HfNi7 (P-6m2)

HfNi7 was modelled from NbNi7 (P-6m2) by replacing Nb by Hf.

How was it computed?
Structure relaxed by r2SCAN in our DFT code. Also run on that structure: LDA (VASP). Relaxed separately: PBEsol (our DFT code) and the machine-learned potential PET-OMat-S.

Computing times, on virtual CPUs of a shared AMD EPYC server
Method | k-points | One run
r2SCAN (our DFT code) | 9×9×9 | 3.2 min on 2 CPUs
PBEsol (our DFT code) | 9×9×9 | 1.8 min on 1 CPU
LDA (VASP) | 9×9×9 | not given
r2SCAN (our DFT code, second run) | 9×9×9 | 2.6 min on 1 CPU
HSE06 (our DFT code) | 7×7×7 | 1.7 min on 12 CPUs
PET-OMat-S | n/a | under 1 s on 1 CPU
PBEsol+DMFT (w2dynamics) | 12×12×12 | not given
One run is the wall time to compute the 8-atom cell from scratch, at fixed geometry with those k-points, plus any analysis of its bands, orbitals and charges, which differs between methods. DMFT's k-points and times are for primitive cells, which can have fewer atoms, and one run covers its bands and all the iterations of its loop.

r2SCAN tends to overstate a metal's moments. The density of states is a broadened average over interpolated bands, and can be 20% or more from the value at the Fermi level itself. The spins were started parallel, and another order may lie lower.

Where are the atoms?
The crystal is hexagonal (P-6m2). Its primitive cell in fractional coordinates:
a, b, c = 5.1, 5.1, 4.122 Å; α, β, γ = 90°, 90°, 120°
Ni 0.3333 0.6667 0.5
Ni 0.4983 0.5017 0
Ni 0.0033 0.5017 0
Ni 0.4983 0.9967 0
Ni 0.8229 0.1771 0.5
Ni 0.3543 0.1771 0.5
Ni 0.8229 0.6457 0.5
Hf 0 0 0

What is known of its stability?
At 0 K, PBEsol finds no imaginary vibration at the zone centre.

What does the calculation predict?
Property | Method and value
Formation energy (eV/atom) | r2SCAN gives −0.122, PBEsol gives −0.177, PET-OMat-S gives −0.190
Spin moment per atom (μB) | r2SCAN gives 0.31, PBEsol gives 0.16, LDA gives 0.15
Volume per atom (Å³) | r2SCAN gives 11.60, PBEsol gives 11.46, PET-OMat-S gives 11.81
Bulk modulus (GPa) | r2SCAN gives 200, PBEsol gives 209, PET-OMat-S gives 187
Density of states at E_F (states/eV per atom) | r2SCAN gives 1.32, PBEsol gives 1.54, LDA gives 1.59
Shear modulus (GPa) | r2SCAN gives 63, PBEsol gives 72, PET-OMat-S gives 67

It has no band gap in r2SCAN, and the states at the Fermi level are mainly Ni d. Dynamical mean-field theory (PBEsol+DMFT in w2dynamics; U = 8.5 eV and J = 0.93 eV on Ni d) describes the paramagnet at 600 K. Such results depend on U and J. The paramagnet is a Fermi liquid. It has a mass enhancement of 1.8 and no large unscreened d moment.